Crystal record: KSe3Cl (R3m)

KSe3Cl was modelled from CsO3Br (R3m) by replacing Cs by K, then replacing Br by Cl, then replacing O by Se.

Method
Structure relaxed by PBEsol in the program VASP. Also run on that structure: the hybrid HSE06@PBE (GPAW) and rSCAN (GPAW). Relaxed separately: the machine-learned potential MACE-MPA-0.

Computing times, on virtual CPUs of a shared server
Method | k-points | One run
PBEsol (VASP) | 5×5×5 | not given
rSCAN (GPAW) | 5×5×5 | 4 min on 2 CPUs
HSE06@PBE (GPAW) | 3×3×3 | 46 s on 2 CPUs
MACE-MPA-0 | n/a | under 1 s on 1 CPU
One run is the wall time to compute the 5-atom cell from scratch, at fixed geometry with those k-points, plus any analysis of its bands, orbitals and charges, which differs between methods.

An atom moved by 1.1 Å as the cell relaxed, so its bonds may not be those that it was built with. A machine-learned potential finds that this structure, once disturbed, distorts and gains at least 220 meV per atom. The HSE06@PBE k-mesh misses a band edge, which was reached by a step of 0.35 eV along the PBEsol bands.

Structure
The crystal is trigonal (R3m). Its primitive cell in extended XYZ format, in Å:
5
Lattice="3.7198 2.1476 3.1926 -3.7198 2.1476 3.1926 0 -4.2952 3.1926" pbc="T T T"
Se 1.211 0.699 7.049
Se 0 -1.398 7.049
Se -1.211 0.699 7.049
Cl 0 0 3.502
K 0 0 0.531

K has 1 Cl at 2.97 and 3 Se at 3.36 Å.

Properties
Property | Method and value
Band gap (eV) | PBEsol gives 0.70, HSE06@PBE gives 1.67, rSCAN gives 0.89
Formation energy (eV/atom) | PBEsol gives −0.402, MACE-MPA-0 gives −0.452
Volume per atom (Å³) | PBEsol gives 30.61, MACE-MPA-0 gives 31.98
Highest TO phonon at Γ (cm⁻¹) | PBEsol gives 294, MACE-MPA-0 gives 295

In PBEsol the gap is indirect; the valence edge is mainly Se p; the conduction edge is mainly Se p.

Stability
At 0 K, PBEsol finds it unstable, with imaginary vibration at the zone centre (down to 27i cm⁻¹).